Hg3TeSe2 (Pm)

This crystal was built from CdSe (R3m) by replacing Cd by Hg, then replacing 33.3% of the Se by Te in an ordered pattern.

How was it computed?
r2SCAN: meta-GGA DFT (VASP), gave the structure
PBEsol: plane-wave DFT (Quantum ESPRESSO), relaxed for itself
PET-OMat-S+D3(BJ): machine-learned potential, relaxed for itself

Computing times, on virtual CPUs of a shared AMD EPYC server
Method | k-points | One run
r2SCAN (VASP) | 6×4×3 | not given
PBEsol (Quantum ESPRESSO) | 6×4×3 | 3.9 min on 8 CPUs
MS-B86bl (VASP) | 6×4×3 | not given
HSE06 (VASP) | 4×2×2 | not given
PET-OMat-S+D3(BJ) | n/a | 1.1 s on 1 CPU
One run is the wall time to compute the 12-atom cell from scratch, at fixed geometry with those k-points, plus any analysis of its bands, orbitals and charges, which differs between methods.

Where are the atoms?
data_Hg3TeSe2
_symmetry_space_group_name_H-M 'Pm'
_symmetry_Int_Tables_number 6
_cell_length_a 7.721
_cell_length_b 4.474
_cell_length_c 11.281
_cell_angle_alpha 90
_cell_angle_beta 103.23
_cell_angle_gamma 90
loop_
_atom_site_label
_atom_site_fract_x
_atom_site_fract_y
_atom_site_fract_z
Te1 0.0765 0 0.2492
Se1 0.5862 0.5 0.2435
Se2 0.3055 0 0.9169
Se3 0.8055 0.5 0.9179
Se4 0.0298 0.5 0.5929
Te2 0.5294 0 0.5788
Hg1 0.9965 0 0.9914
Hg2 0.4981 0.5 0.996
Hg3 0.2202 0 0.6703
Hg4 0.7301 0.5 0.676
Hg5 0.9396 0.5 0.3493
Hg6 0.4497 0 0.3188

What is known of its stability?
At 0 K, PET-OMat-S+D3(BJ) finds a vibration that is very soft or unstable. Its r2SCAN energy of mixing from HgSe and HgTe in the R3m structure is +10 meV/atom.

What does the calculation predict?
Formation energy (eV/atom): r2SCAN gives −0.211, PBEsol gives −0.155, PET-OMat-S+D3(BJ) gives −0.123
Volume per atom (Å³): r2SCAN gives 31.61, PBEsol gives 30.83, PET-OMat-S+D3(BJ) gives 31.38

It has no band gap in r2SCAN.